Orthorhombic MnFeCoNi from first principles

The starting structure is that of NiFe (P4/mmm), with half of the Fe replaced by Mn and half of the Ni replaced by Co in one ordered arrangement.

Structure relaxed by PBEsol in the program VASP. Relaxed separately: the machine-learned potential MACE-MPA-0.

Computing times, on virtual CPUs of a shared server
Method | k-points | One run
PBEsol (VASP) | 9×9×8 | 3.1 min on 16 CPUs
MACE-MPA-0 | n/a | under 1 s on 1 CPU
One run is the wall time to compute the 8-atom cell from scratch, at fixed geometry with those k-points, plus any analysis of its bands, orbitals and charges, which differs between methods.

The density of states is a broadened average over interpolated bands, and can be 20% or more from the value at the Fermi level itself. The formation energy's elemental references include antiferromagnetic fcc Mn. Bulk MnFeCoNi was computed with one antiparallel order, which can lower its symmetry. At its relaxed geometry under PBEsol, the parallel order ends about 50 meV per magnetic atom higher, and no other order was tried. The k-mesh alone can make changes of about 3% in the density of states, so its trend here is hardly resolved.

The crystal is orthorhombic (Pmm2). Its 8-atom cell in fractional coordinates:
a, b, c = 4.251, 4.251, 4.937 Å; α, β, γ = 90°, 90°, 108.79°
Mn 0 0 0.4958
Mn 0.5 0.5 0.4958
Fe 0 0 0.0038
Fe 0.5 0.5 0.0038
Co 0.5 0 0.2495
Co 0 0.5 0.2495
Ni 0.5 0 0.7508
Ni 0 0.5 0.7508

Property | Method and value
Formation energy (eV/atom) | PBEsol gives 0.005, MACE-MPA-0 gives 0.005
Volume per atom (Å³) | PBEsol gives 10.56, MACE-MPA-0 gives 11.47
Bulk modulus (GPa) | MACE-MPA-0 gives 129
Density of states within 0.4 eV of E_F (states/eV per atom) | PBEsol gives 1.26

It has no band gap in PBEsol, and the states at the Fermi level are mainly Co d, Fe d, Mn d and Ni d. The force field MEAM disagrees on the bulk modulus, giving 187 GPa.

A sample of this composition has been made, with a cell that fits Fm-3m (quoted by Kitagawa, 2022).

At 0 K, MACE-MPA-0 finds no imaginary vibration in a supercell of 64 atoms.